Computed properties of Bi6Se4S2Te3 (C2/m)

This crystal was built from Bi2Se2Te (R-3m) by replacing 33.3% of the Se by S in an ordered pattern, then rearranging the S and Se atoms into a pattern of space group C2/m.

How was it computed?
The geometry is from HSE06+D3 (VASP, 450 eV cutoff) under symmetry constraints. Values from r2SCAN+D3(BJ) (VASP) follow a separate relaxation.

Computing times, on virtual CPUs of a shared Intel Xeon server
Method | k-points | One run
HSE06+D3 (VASP) | 2×2×2 | 6.6 min on 16 CPUs
r2SCAN+D3(BJ) (VASP) | 4×4×3 | 4.2 min on 6 CPUs
One run is the wall time to compute the 15-atom cell from scratch, at fixed geometry with those k-points, plus any analysis of its bands, orbitals and charges, which differs between methods. Semilocal runs correct the energies, forces and stresses of HSE06+D3 (VASP) for a coarse k-mesh, and a single run's time leaves them out.

Spin-orbit coupling is left out of the properties listed below, though the crystal holds Bi and Te. The formation energy's elemental references include the S8 molecule. HSE06+D3 (VASP): In tests on layered crystals, this functional mostly had a layer's own lattice within 1%, but put the layers 2 to 3% too far apart. The HSE06+D3 k-mesh is coarse, which can put its gap about 0.05 eV off.

Where are the atoms?
data_Bi6Se4S2Te3
_symmetry_space_group_name_H-M 'C2/m'
_symmetry_Int_Tables_number 12
_cell_length_a 7.262
_cell_length_b 12.576
_cell_length_c 10.276
_cell_angle_alpha 90
_cell_angle_beta 103.48
_cell_angle_gamma 90
loop_
_atom_site_label
_atom_site_fract_x
_atom_site_fract_y
_atom_site_fract_z
S1 0.2201 0 0.6554
Se1 0.2862 0.1658 0.3619
Te1 0 0 0
Te2 0 0.331 0
Bi1 0.4016 0.3352 0.213
Bi2 0.4072 0 0.2121

What does the calculation predict?
Method | Band gap (eV) | Formation energy (eV/atom) | Volume per atom (Å³)
HSE06+D3 | 1.53 | n/a | 30.42
r2SCAN+D3(BJ) | 1.16 | −0.345 | 30.27

In HSE06+D3 the conduction edge is mainly Bi p. The tight-binding model GFN1-xTB disagrees on the volume per atom, giving 26.47 Å³. Rev-vdW-DF2 in the program VASP disagrees on the band gap, giving 0.68 eV. TM in the program VASP has no result, as it failed a test of convergence.

What is known of its stability?
At 0 K, the machine-learned potential PET-MAD-S 1.6+D3(BJ) finds no imaginary vibration in a supercell of 60 atoms.